Relaxed structures: Sn2GeSiO8

One point defect at a time was put into Sn2GeSiO8: O vacancy (next to 1 Ge, 1 Si and 1 Sn); Si-on-Sn antisite. The perfect cell has 36 atoms. Its lattice was held, and the atoms relaxed.

A neutral O vacancy (next to 1 Ge, 1 Si and 1 Sn) in Sn2GeSiO8 (C2/m), 36-atom cell, relaxed in PBE (VASP):
35
Lattice="4.5366 3.0339 4.5572 -4.6322 3.0339 4.6527 -0.0478 -6.0677 4.6049" pbc="T T T"
O -1.316 0.061 3.176
O 0.806 -1.581 3.734
O 0.83 1.596 3.79
Si -0.032 -3.013 4.587
Ge -0.047 0.009 4.556
Si -0.057 3.012 4.606
Ge -0.135 -5.821 4.702
O 3.831 1.438 5.266
O -0.874 -4.341 5.415
O -0.841 -1.583 5.395
O -0.895 1.568 5.419
O -3.293 -0.021 5.826
O 1.308 -3.012 5.861
O 1.265 0.019 5.922
O 1.24 3.065 5.879
O -3.316 3.033 5.978
Sn 2.269 1.571 6.793
Sn 2.226 -4.539 6.89
Sn -2.293 -1.599 6.884
Sn 2.197 -1.495 6.913
Sn -2.35 1.484 6.923
Sn 1.647 4.535 7.473
O 3.269 -3.024 7.789
O -1.358 -0.035 7.827
O 3.202 0.047 7.821
O -1.326 3.025 7.922
O -1.406 -3.08 7.972
O 0.718 -1.629 8.357
O -3.804 -1.377 8.375
O 0.739 1.544 8.381
Ge -0.058 -0.072 9.21
Si -0.161 2.844 9.289
O -0.92 -1.609 10.063
O -0.959 1.543 10.065
O 1.202 -0.064 10.575

A neutral Si-on-Sn antisite in Sn2GeSiO8 (C2/m), 36-atom cell, relaxed in PBE (VASP):
36
Lattice="4.5366 3.0339 4.5572 -4.6322 3.0339 4.6527 -0.0478 -6.0677 4.6049" pbc="T T T"
Sn 2.235 1.433 2.301
O -1.317 0.006 3.213
O 0.893 -1.61 3.684
O 0.732 1.594 3.81
Si 0.034 -3.03 4.548
Ge -0.048 0 4.605
Ge -4.607 2.985 4.67
Si -0.13 3.03 4.662
O 3.655 1.381 5.33
O -0.825 -4.52 5.444
O -0.827 -1.594 5.4
O -0.988 1.61 5.526
O 1.285 -3.061 5.872
O 1.238 3.041 5.867
O 1.222 -0.006 5.996
O -3.219 0.193 6.012
O -3.291 2.828 6.089
Sn 2.216 -1.54 6.916
Sn -2.33 -1.433 6.909
Si -2.364 1.517 6.931
Sn 2.22 1.517 6.883
O 3.186 -3.081 7.818
O -1.437 0.206 7.774
O -1.429 -3.006 7.943
O 3.203 -0.007 7.9
O -1.509 2.841 7.851
O 0.688 4.43 8.327
O -3.803 -1.464 8.431
O 0.681 -1.548 8.371
O 0.786 1.653 8.437
Ge -0.121 0.049 9.193
Si -0.096 3.034 9.21
O -0.972 -1.57 10.037
O -0.879 1.638 10.093
O 1.208 0.047 10.554
Sn 2.177 -1.494 11.455
